Relaxed structures: KLaSTe

In KLaSTe, every La atom was replaced by Sc, Y or Lu. Each began in the structure of KLaSTe, and the atoms and the lattice relaxed within its symmetry.

KYSTe (R3m), relaxed in PBE (VASP):
{"group": "R3m", "cell": {"a": 4.252, "c": 23.59}, "sites": [["K", "3a", 0, 0, 0.7568], ["S", "3a", 0, 0, 0.5163], ["Te", "3a", 0, 0, 0.986], ["Y", "3a", 0, 0, 0.2409]]}

KLuSTe (R3m), relaxed in PBE (VASP):
{"group": "R3m", "cell": {"a": 4.178, "c": 23.532}, "sites": [["K", "3a", 0, 0, 0.757], ["Lu", "3a", 0, 0, 0.241], ["S", "3a", 0, 0, 0.5174], ["Te", "3a", 0, 0, 0.9846]]}

KLuSTe (R3m), held on the lattice of KLaSTe, relaxed in PBE (VASP):
{"group": "R3m", "cell": {"a": 4.484, "c": 23.557}, "sites": [["K", "3a", 0, 0, 0.2441], ["Lu", "3a", 0, 0, 0.7586], ["S", "3a", 0, 0, 0.4785], ["Te", "3a", 0, 0, 0.0189]]}
